Crystal record: ZrNbMoIr (F-43m)

The starting structure is a calculated one from the Alexandria database (agm001384659).

How was it computed?
r2SCAN: meta-GGA DFT (our DFT code), gave the structure
HSE06: hybrid DFT (our DFT code), relaxed for itself

Computing times, on virtual CPUs of a shared AMD EPYC server
Method | k-points | One run
r2SCAN (our DFT code) | 10×10×10 | 29 s on 1 CPU
TM (VASP) | 10×10×10 | not given
SCAN (VASP) | 10×10×10 | not given
HSE06 (our DFT code) | 8×8×8 | 32 s on 4 CPUs
One run is the wall time to compute the 4-atom cell from scratch, at fixed geometry with those k-points, plus any analysis of its bands, orbitals and charges, which differs between methods.

The plasma energy is the unscreened one, from the bands' slopes on the Fermi surface, which was sampled on a fine grid of its own, and not on the k-mesh. It is not the plasmon's energy, which is shifted by transitions between bands. Among metals that have been measured, Drude fits to optical data mostly come within 10% of such values for simple and noble metals. They are up to about 40% lower for transition metals and their compounds, and lower still for strongly correlated ones. Spin-orbit coupling can matter with Ir: in tests on metals with 5d elements, it lowered the plasma energy by 5% typically and 17% at most. The resistivity is only the part that phonons cause in a perfect, ordered crystal, by the Boltzmann equation with harmonic phonons and no thermal expansion. In tests, half of 74 compounds measured 1.1 to 2 times r2SCAN's value, or 1.2 to 2.1 times PBEsol's, in part from their defects. A quarter measured more, carbides often several times as much, and a few about a third less than was computed. Spin-orbit coupling is left out, and can matter with Ir: in tests with Ta, W, Re, Ir and Pt, leaving it out put the resistivity 4 to 36% low. HSE06 tends to make a metal's bands too wide and its moments too large, so a GGA is often nearer to measurement.

Where are the atoms?
The crystal is cubic (F-43m). Its primitive cell in fractional coordinates:
a, b, c = 4.587, 4.587, 4.587 Å; α, β, γ = 60°, 60°, 60°
Zr 0 0 0
Nb 0.5 0.5 0.5
Mo 0.75 0.75 0.75
Ir 0.25 0.25 0.25

What is known of its stability?
At 0 K, r2SCAN finds no imaginary vibration in a supercell of 256 atoms.

What does the calculation predict?
Property | Method and value
Formation energy (eV/atom) | r2SCAN gives −0.493, HSE06 gives −0.564
Volume per atom (Å³) | r2SCAN gives 17.06, HSE06 gives 16.84
Resistivity from phonons at 300 K (mean over directions), in μΩ cm | r2SCAN gives 14.4
Drude plasma energy (mean over directions), in eV | r2SCAN gives 3.55

It has no band gap in r2SCAN. It has none in HSE06 either.